Relaxed structures: Ti2WCu4Al

Films of Ti2WCu4Al were cut with (001), (010) or (100) faces. Each has the bulk's composition, and bare surfaces. Indices refer to the conventional cell of the ordered crystal (P21/m). The in-plane lattice was held at the bulk's, and all atoms relaxed.

The (001) surface of Ti2WCu4Al (P21/m), 11.3 Å film, relaxed in r2SCAN:
16
Lattice="3.31 0 0 0 5.8766 0 0 0 22.6293" pbc="T T F"
Al 0.828 2.188 6.503
Ti 0.828 5.137 6.534
Cu 2.483 0.744 7.812
Cu 2.483 3.646 7.815
Cu 0.828 2.226 9.08
Cu 0.828 5.098 9.082
Ti 2.483 0.72 10.481
W 2.483 3.635 10.596
W 0.828 2.219 12.034
Ti 0.828 5.134 12.148
Cu 2.483 0.756 13.548
Cu 2.483 3.627 13.549
Cu 0.828 2.208 14.815
Cu 0.828 5.11 14.817
Ti 2.483 0.716 16.096
Al 2.483 3.666 16.126

The (001) surface of Ti2WCu4Al (P21/m), 11.3 Å film, relaxed in PBEsol:
16
Lattice="3.3369 0 0 0 5.7943 0 0 0 22.6293" pbc="T T F"
Al 0.834 2.151 6.54
Ti 0.834 5.053 6.562
Cu 2.503 0.717 7.843
Cu 2.503 3.602 7.854
Cu 0.834 2.183 9.105
Cu 0.834 5.034 9.101
Ti 2.503 0.709 10.498
W 2.503 3.587 10.595
W 0.834 2.185 12.034
Ti 0.834 5.063 12.131
Cu 2.503 0.738 13.528
Cu 2.503 3.589 13.524
Cu 0.834 2.17 14.776
Cu 0.834 5.055 14.787
Ti 2.503 0.719 16.068
Al 2.503 3.621 16.089

The (010) surface of Ti2WCu4Al (P21/m), 8.3 Å film, relaxed in r2SCAN:
40
Lattice="11.3752 0.0074 0 -0.0079 5.8766 0 0 0 19.6742" pbc="T T F"
Cu 3.497 2.108 6.542
Ti 6.405 5.209 6.511
Al 0.808 2.2 6.562
Ti 0.781 5.247 6.594
Cu 3.453 5.271 6.554
Cu 9.271 5.292 6.646
Cu 9.154 2.07 6.67
W 6.345 2.033 6.955
Cu 2.206 3.664 8.049
W 4.953 3.718 8.018
Cu 7.986 3.748 8.021
Al 10.57 3.677 8.111
Cu 2.157 0.804 8.211
Ti 4.774 0.649 8.259
Ti 10.554 0.712 8.323
Cu 7.958 0.658 8.381
Al 0.917 2.258 9.837
W 6.411 2.336 9.837
Cu 3.491 2.361 9.837
Cu 9.115 2.402 9.837
Cu 9.244 4.943 9.837
Cu 3.415 5.003 9.837
Ti 6.534 5.021 9.837
Ti 0.859 5.149 9.837
Cu 7.958 0.658 11.293
Ti 4.774 0.649 11.415
Ti 10.554 0.712 11.351
Cu 2.157 0.804 11.463
Cu 2.206 3.664 11.625
Al 10.57 3.677 11.563
W 4.953 3.718 11.656
Cu 7.986 3.748 11.653
W 6.345 2.033 12.719
Cu 9.154 2.07 13.004
Cu 9.271 5.292 13.028
Cu 3.497 2.108 13.132
Al 0.808 2.2 13.113
Ti 0.781 5.247 13.08
Cu 3.453 5.271 13.121
Ti 6.405 5.209 13.164

The (010) surface of Ti2WCu4Al (P21/m), 8.3 Å film, relaxed in PBEsol:
40
Lattice="11.2803 0.0001 0 -0.0115 5.7943 0 0 0 19.6742" pbc="T T F"
Cu 3.476 2.078 6.52
Al 0.814 2.168 6.527
Cu 3.43 5.195 6.519
Ti 6.35 5.152 6.482
Cu 9.064 2.041 6.636
Ti 0.765 5.166 6.576
Cu 9.178 5.213 6.611
W 6.291 1.991 6.908
Cu 2.196 3.617 8.047
W 4.919 3.669 8.006
Cu 7.895 3.69 8.027
Al 10.463 3.623 8.096
Cu 2.139 0.77 8.201
Ti 4.739 0.636 8.252
Ti 10.472 0.699 8.301
Cu 7.887 0.646 8.359
Al 0.925 2.209 9.837
Cu 3.48 2.321 9.837
W 6.356 2.292 9.837
Cu 9.038 2.352 9.837
Cu 3.387 4.933 9.837
Cu 9.159 4.882 9.837
Ti 6.47 4.959 9.837
Ti 0.833 5.062 9.837
Cu 7.887 0.646 11.315
Ti 4.739 0.636 11.422
Ti 10.472 0.699 11.373
Cu 2.139 0.77 11.473
Cu 2.196 3.617 11.627
Al 10.463 3.623 11.578
Cu 7.895 3.69 11.647
W 4.919 3.669 11.669
W 6.291 1.991 12.766
Cu 9.064 2.041 13.038
Al 0.814 2.168 13.147
Ti 0.765 5.166 13.098
Cu 9.178 5.213 13.063
Cu 3.476 2.078 13.154
Cu 3.43 5.195 13.155
Ti 6.35 5.152 13.192

The (100) surface of Ti2WCu4Al (P21/m), 11.6 Å film, relaxed in r2SCAN:
32
Lattice="3.31 0 0 0 11.3752 0 0 0 23.1949" pbc="T T F"
Ti 2.483 6.396 6.45
Ti 2.483 0.839 6.47
Cu 2.483 3.508 6.656
Cu 2.483 9.319 6.698
Cu 0.828 2.147 7.945
W 0.828 5.032 7.911
Cu 0.828 7.906 7.888
Al 0.828 10.612 7.956
Al 2.483 0.842 9.43
Cu 2.483 3.457 9.368
W 2.483 6.451 9.392
Cu 2.483 9.17 9.356
Cu 0.828 2.203 10.804
Ti 0.828 4.868 10.853
Cu 0.828 7.935 10.864
Ti 0.828 10.536 10.91
Ti 2.483 0.863 12.285
Cu 2.483 3.464 12.331
Ti 2.483 6.531 12.342
Cu 2.483 9.196 12.391
Cu 0.828 2.229 13.839
W 0.828 4.948 13.803
Cu 0.828 7.941 13.827
Al 0.828 10.557 13.765
Al 2.483 0.786 15.239
Cu 2.483 9.251 15.249
Cu 2.483 3.493 15.307
W 2.483 6.367 15.284
Cu 0.828 2.079 16.497
Cu 0.828 7.891 16.539
Ti 0.828 5.002 16.745
Ti 0.828 10.56 16.725

The (100) surface of Ti2WCu4Al (P21/m), 11.6 Å film, relaxed in PBEsol:
32
Lattice="3.3369 0 0 0 11.2803 0 0 0 23.1949" pbc="T T F"
Ti 2.503 0.851 6.531
Ti 2.503 6.343 6.524
Cu 2.503 3.493 6.715
Cu 2.503 9.237 6.759
Cu 0.834 7.841 7.939
Cu 0.834 2.15 7.989
W 0.834 4.99 7.963
Al 0.834 10.53 7.982
Cu 2.503 3.446 9.413
W 2.503 6.413 9.425
Cu 2.503 9.102 9.394
Al 2.503 0.855 9.456
Cu 0.834 2.185 10.831
Ti 0.834 4.838 10.87
Cu 0.834 7.872 10.88
Ti 0.834 10.464 10.914
Ti 2.503 0.839 12.281
Cu 2.503 3.432 12.314
Ti 2.503 6.465 12.325
Cu 2.503 9.118 12.364
Al 0.834 10.448 13.738
Cu 0.834 2.201 13.801
W 0.834 4.89 13.77
Cu 0.834 7.857 13.782
Al 2.503 0.773 15.213
W 2.503 6.313 15.232
Cu 2.503 9.153 15.206
Cu 2.503 3.462 15.256
Cu 0.834 2.066 16.436
Cu 0.834 7.81 16.48
Ti 0.834 4.96 16.671
Ti 0.834 10.452 16.664
